Cd4Au4In3Sn (P-43m)

Cd4Au4In3Sn was modelled from AgAuSn (F-43m) by replacing Ag by Cd, then replacing 75% of the Sn by In in an ordered pattern.

VASP relaxed the cell in r2SCAN, with PBE PAW potentials (Cd, In_d, Sn_d, Au), a 450 eV cutoff, Gaussian smearing of 0.1 eV. A copy was also relaxed with PBEsol (VASP) and the machine-learned potential PET-OMat-S.

Computing times, on virtual CPUs of a shared Intel Xeon server
Method | k-points | One run
r2SCAN (VASP) | 5×5×5 | 3.8 min on 2 CPUs
PBEsol (VASP) | 5×5×5 | 2.3 min on 1 CPU
MS-PBEl (VASP) | 5×5×5 | 3.5 min on 2 CPUs
PET-OMat-S | n/a | under 1 s on 1 CPU
One run is the wall time to compute the 12-atom cell from scratch, at fixed geometry with those k-points, plus any analysis of its bands, orbitals and charges, which differs between methods.

The density of states is a broadened average over interpolated bands, and can be 20% or more from the value at the Fermi level itself.

data_Cd4Au4In3Sn
_symmetry_space_group_name_H-M 'P-43m'
_symmetry_Int_Tables_number 215
_cell_length_a 6.535
_cell_length_b 6.535
_cell_length_c 6.535
_cell_angle_alpha 90
_cell_angle_beta 90
_cell_angle_gamma 90
loop_
_atom_site_label
_atom_site_fract_x
_atom_site_fract_y
_atom_site_fract_z
Cd1 0 0 0.5
Cd2 0.5 0.5 0.5
In1 0 0.5 0.5
Sn1 0 0 0
Au1 0.2496 0.2496 0.7504

Formation energy (eV/atom): r2SCAN gives −0.250, PBEsol gives −0.208, PET-OMat-S gives −0.215
Volume per atom (Å³): r2SCAN gives 23.26, PBEsol gives 22.71, PET-OMat-S gives 24.16
Bulk modulus (GPa): PET-OMat-S gives 60
Density of states within 0.4 eV of E_F (states/eV per atom): r2SCAN gives 0.33, PBEsol gives 0.34

It has no band gap in r2SCAN.

At 0 K, PET-OMat-S finds no imaginary vibration at the zone centre. Its r2SCAN energy of mixing from CdAuSn and CdAuIn in the F-43m structure is −4 meV/atom.